Relaxed structures: Ga2BN3

Hydrostatic pressure was applied to Ga2BN3. The atoms and the lattice relaxed at each pressure.

Ga2BN3 (Imm2), relaxed in GAM (VASP):
{"group": "Imm2", "cell": {"a": 3.013, "b": 9.007, "c": 4.33}, "sites": [["B", "2a", 0, 0, 0.0179], ["Ga", "4d", 0, 0.3386, 0.9987], ["N", "2b", 0, 0.5, 0.3058], ["N", "4d", 0, 0.1454, 0.2144]]}

Ga2BN3 (Imm2), relaxed in revTPSS (VASP):
{"group": "Imm2", "cell": {"a": 2.953, "b": 8.91, "c": 4.293}, "sites": [["B", "2a", 0, 0, 0.0145], ["Ga", "4d", 0, 0.3383, 0.001], ["N", "2b", 0, 0.5, 0.307], ["N", "4d", 0, 0.1456, 0.2133]]}

Ga2BN3 (Imm2), relaxed in WC (SIESTA):
{"group": "Imm2", "cell": {"a": 2.959, "b": 8.926, "c": 4.286}, "sites": [["B", "2a", 0, 0, 0.0131], ["Ga", "4d", 0, 0.3382, 0.0005], ["N", "2b", 0, 0.5, 0.3069], ["N", "4d", 0, 0.146, 0.2145]]}

Ga2BN3 (Imm2), at 2.5 GPa, relaxed in r2SCAN (VASP):
{"group": "Imm2", "cell": {"a": 2.946, "b": 8.861, "c": 4.262}, "sites": [["B", "2a", 0, 0, 0.0151], ["Ga", "4d", 0, 0.3382, 0.0003], ["N", "2b", 0, 0.5, 0.3051], ["N", "4d", 0, 0.1461, 0.2146]]}

Ga2BN3 (Imm2), at 2.5 GPa, relaxed in PBEsol (VASP):
{"group": "Imm2", "cell": {"a": 2.933, "b": 8.846, "c": 4.253}, "sites": [["B", "2a", 0, 0, 0.0135], ["Ga", "4d", 0, 0.3381, 0.0007], ["N", "2b", 0, 0.5, 0.3064], ["N", "4d", 0, 0.1459, 0.2144]]}

Ga2BN3 (Imm2), at 2.5 GPa, relaxed in GAM (VASP):
{"group": "Imm2", "cell": {"a": 2.997, "b": 8.973, "c": 4.313}, "sites": [["B", "2a", 0, 0, 0.0172], ["Ga", "4d", 0, 0.3385, 0.999], ["N", "2b", 0, 0.5, 0.306], ["N", "4d", 0, 0.1454, 0.2144]]}

Ga2BN3 (Imm2), at 2.5 GPa, relaxed in revTPSS (VASP):
{"group": "Imm2", "cell": {"a": 2.94, "b": 8.883, "c": 4.28}, "sites": [["B", "2a", 0, 0, 0.9861], ["Ga", "4d", 0, 0.3383, 0.9987], ["N", "2b", 0, 0.5, 0.6928], ["N", "4d", 0, 0.1456, 0.7869]]}

Ga2BN3 (Imm2), at 5 GPa, relaxed in r2SCAN (VASP):
{"group": "Imm2", "cell": {"a": 2.934, "b": 8.835, "c": 4.25}, "sites": [["B", "2a", 0, 0, 0.9854], ["Ga", "4d", 0, 0.3382, 0.9995], ["N", "2b", 0, 0.5, 0.6947], ["N", "4d", 0, 0.1461, 0.7855]]}

Ga2BN3 (Imm2), at 5 GPa, relaxed in PBEsol (VASP):
{"group": "Imm2", "cell": {"a": 2.92, "b": 8.819, "c": 4.24}, "sites": [["B", "2a", 0, 0, 0.013], ["Ga", "4d", 0, 0.3381, 0.001], ["N", "2b", 0, 0.5, 0.3065], ["N", "4d", 0, 0.146, 0.2142]]}

Ga2BN3 (Imm2), at 5 GPa, relaxed in GAM (VASP):
{"group": "Imm2", "cell": {"a": 2.982, "b": 8.941, "c": 4.297}, "sites": [["B", "2a", 0, 0, 0.9834], ["Ga", "4d", 0, 0.3384, 0.0007], ["N", "2b", 0, 0.5, 0.6938], ["N", "4d", 0, 0.1455, 0.7857]]}

Ga2BN3 (Imm2), at 5 GPa, relaxed in revTPSS (VASP):
{"group": "Imm2", "cell": {"a": 2.927, "b": 8.857, "c": 4.268}, "sites": [["B", "2a", 0, 0, 0.0134], ["Ga", "4d", 0, 0.3383, 0.0016], ["N", "2b", 0, 0.5, 0.3074], ["N", "4d", 0, 0.1456, 0.213]]}

Ga2BN3 (Imm2), at 7.5 GPa, relaxed in r2SCAN (VASP):
{"group": "Imm2", "cell": {"a": 2.922, "b": 8.81, "c": 4.238}, "sites": [["B", "2a", 0, 0, 0.9859], ["Ga", "4d", 0, 0.3382, 0.9992], ["N", "2b", 0, 0.5, 0.6945], ["N", "4d", 0, 0.1461, 0.7856]]}

Ga2BN3 (Imm2), at 7.5 GPa, relaxed in PBEsol (VASP):
{"group": "Imm2", "cell": {"a": 2.909, "b": 8.793, "c": 4.228}, "sites": [["B", "2a", 0, 0, 0.0125], ["Ga", "4d", 0, 0.3381, 0.0013], ["N", "2b", 0, 0.5, 0.3067], ["N", "4d", 0, 0.146, 0.2141]]}

Ga2BN3 (Imm2), at 7.5 GPa, relaxed in GAM (VASP):
{"group": "Imm2", "cell": {"a": 2.968, "b": 8.91, "c": 4.281}, "sites": [["B", "2a", 0, 0, 0.984], ["Ga", "4d", 0, 0.3384, 0.0004], ["N", "2b", 0, 0.5, 0.6936], ["N", "4d", 0, 0.1455, 0.7857]]}

Ga2BN3 (Imm2), at 7.5 GPa, relaxed in revTPSS (VASP):
{"group": "Imm2", "cell": {"a": 2.915, "b": 8.831, "c": 4.256}, "sites": [["B", "2a", 0, 0, 0.013], ["Ga", "4d", 0, 0.3383, 0.0019], ["N", "2b", 0, 0.5, 0.3076], ["N", "4d", 0, 0.1456, 0.2128]]}

Ga2BN3 (Imm2), at 10 GPa, relaxed in r2SCAN (VASP):
{"group": "Imm2", "cell": {"a": 2.911, "b": 8.786, "c": 4.226}, "sites": [["B", "2a", 0, 0, 0.0137], ["Ga", "4d", 0, 0.3382, 0.001], ["N", "2b", 0, 0.5, 0.3057], ["N", "4d", 0, 0.1461, 0.2143]]}

Ga2BN3 (Imm2), at 10 GPa, relaxed in PBEsol (VASP):
{"group": "Imm2", "cell": {"a": 2.897, "b": 8.768, "c": 4.217}, "sites": [["B", "2a", 0, 0, 0.0121], ["Ga", "4d", 0, 0.3381, 0.0015], ["N", "2b", 0, 0.5, 0.3068], ["N", "4d", 0, 0.146, 0.214]]}

Ga2BN3 (Imm2), at 10 GPa, relaxed in GAM (VASP):
{"group": "Imm2", "cell": {"a": 2.954, "b": 8.88, "c": 4.267}, "sites": [["B", "2a", 0, 0, 0.9845], ["Ga", "4d", 0, 0.3383, 0.0001], ["N", "2b", 0, 0.5, 0.6935], ["N", "4d", 0, 0.1456, 0.7858]]}

Ga2BN3 (Imm2), at 10 GPa, relaxed in revTPSS (VASP):
{"group": "Imm2", "cell": {"a": 2.904, "b": 8.807, "c": 4.245}, "sites": [["B", "2a", 0, 0, 0.0125], ["Ga", "4d", 0, 0.3383, 0.0022], ["N", "2b", 0, 0.5, 0.3078], ["N", "4d", 0, 0.1456, 0.2126]]}

Ga2BN3 (Imm2), at 10 GPa, relaxed in WC (SIESTA):
{"group": "Imm2", "cell": {"a": 2.912, "b": 8.819, "c": 4.234}, "sites": [["B", "2a", 0, 0, 0.9886], ["Ga", "4d", 0, 0.3381, 0.9985], ["N", "2b", 0, 0.5, 0.6926], ["N", "4d", 0, 0.146, 0.7859]]}
